Orthorhombic Nb3Ta2W3 from first principles

This crystal was built from Nb3V2W3 (Immm) by replacing V by Ta.

Structure relaxed by r2SCAN in a DFT program. Relaxed separately: the hybrid HSE06, PBEsol and the machine-learned potential PET-MAD-S 1.6.

Computing times, on virtual CPUs of a shared AMD EPYC server
Method | k-points | One run
r2SCAN | 12×12×12 | 2.4 min on 2 CPUs
PBEsol | 12×12×12 | 2.6 min on 1 CPU
r2SCAN+SOC | 12×12×12 | 3.4 min on 12 CPUs
HSE06 | 10×10×10 | 81 s on 16 CPUs
HISS | 10×10×10 | 2.3 min on 16 CPUs
PET-MAD-S 1.6 | n/a | under 1 s on 1 CPU
One run is the wall time to compute the 8-atom cell from scratch, at fixed geometry with those k-points, plus any analysis of its bands, orbitals and charges, which differs between methods.

HSE06 tends to make a metal's bands too wide and its moments too large, so a GGA is often nearer to measurement. The density of states is a broadened average over interpolated bands, and can be 20% or more from the value at the Fermi level itself.

{"space_group": "Immm (No. 71)", "abc_angstrom": [3.246, 4.647, 18.161], "angles": [90, 90, 90], "sites": [["Ta", "4i", 0, 0, 0.2467], ["Nb", "2a", 0, 0, 0], ["Nb", "4j", 0, 0.5, 0.1225], ["W", "2c", 0, 0, 0.5], ["W", "4j", 0.5, 0, 0.125]]}

Property | r2SCAN | HSE06 | PBEsol | PET-MAD-S 1.6
Formation energy (eV/atom) | −0.033 | −0.037 | −0.041 | −0.023
Volume per atom (Å³) | 17.12 | 17.04 | 16.76 | 17.28
Bulk modulus (GPa) | 227 | n/a | 234 | 154
Density of states at E_F (states/eV per atom) | 0.81 | 0.67 | 0.82 | n/a
Shear modulus (GPa) | 66 | n/a | 69 | 50
Debye temperature from elasticity (K) | 278 | n/a | 284 | 243
Highest phonon at Γ (cm⁻¹) | n/a | n/a | 240 | 193

It has no band gap in r2SCAN, and the states at the Fermi level are mainly W d, Nb d and Ta d. It has none in HSE06 or HISS either.

At 0 K, PBEsol finds no imaginary vibration at the zone centre.